Relaxed structures: HfZrTiN3

A uniaxial stress strained HfZrTiN3 along [0001]. Positive strain is tensile. The atoms and the rest of the lattice relaxed, so that the only stress is the imposed one.

HfZrTiN3 (P3m1), -2% uniaxial strain along [0001], relaxed in PBEsol (Quantum ESPRESSO):
{"group": "P3m1", "cell": {"a": 3.157, "c": 7.483}, "sites": [["Hf", "1b", "1/3", "2/3", 0.3245], ["N", "1a", 0, 0, 0.4942], ["N", "1b", "1/3", "2/3", 0.8489], ["N", "1c", "2/3", "1/3", 0.158], ["Ti", "1a", 0, 0, 0.9983], ["Zr", "1c", "2/3", "1/3", 0.6761]]}

HfZrTiN3 (P3m1), -1% uniaxial strain along [0001], relaxed in PBEsol (Quantum ESPRESSO):
{"group": "P3m1", "cell": {"a": 3.147, "c": 7.559}, "sites": [["Hf", "1b", "1/3", "2/3", 0.3248], ["N", "1a", 0, 0, 0.494], ["N", "1b", "1/3", "2/3", 0.8491], ["N", "1c", "2/3", "1/3", 0.158], ["Ti", "1a", 0, 0, 0.9984], ["Zr", "1c", "2/3", "1/3", 0.6757]]}

HfZrTiN3 (P3m1), +1% uniaxial strain along [0001], relaxed in PBEsol (Quantum ESPRESSO):
{"group": "P3m1", "cell": {"a": 3.128, "c": 7.712}, "sites": [["Hf", "1b", "1/3", "2/3", 0.3254], ["N", "1a", 0, 0, 0.4935], ["N", "1b", "1/3", "2/3", 0.8497], ["N", "1c", "2/3", "1/3", 0.158], ["Ti", "1a", 0, 0, 0.9985], ["Zr", "1c", "2/3", "1/3", 0.675]]}

HfZrTiN3 (P3m1), +2% uniaxial strain along [0001], relaxed in PBEsol (Quantum ESPRESSO):
{"group": "P3m1", "cell": {"a": 3.119, "c": 7.789}, "sites": [["Hf", "1b", "1/3", "2/3", 0.3255], ["N", "1a", 0, 0, 0.4932], ["N", "1b", "1/3", "2/3", 0.85], ["N", "1c", "2/3", "1/3", 0.1579], ["Ti", "1a", 0, 0, 0.9986], ["Zr", "1c", "2/3", "1/3", 0.6748]]}

HfZrTiN3 (P3m1), +2% uniaxial strain along [0001], other dimensions held, relaxed in PBEsol (Quantum ESPRESSO):
{"group": "P3m1", "cell": {"a": 3.138, "c": 7.789}, "sites": [["Hf", "1b", "1/3", "2/3", 0.3255], ["N", "1a", 0, 0, 0.4931], ["N", "1b", "1/3", "2/3", 0.8496], ["N", "1c", "2/3", "1/3", 0.1585], ["Ti", "1a", 0, 0, 0.9984], ["Zr", "1c", "2/3", "1/3", 0.6749]]}
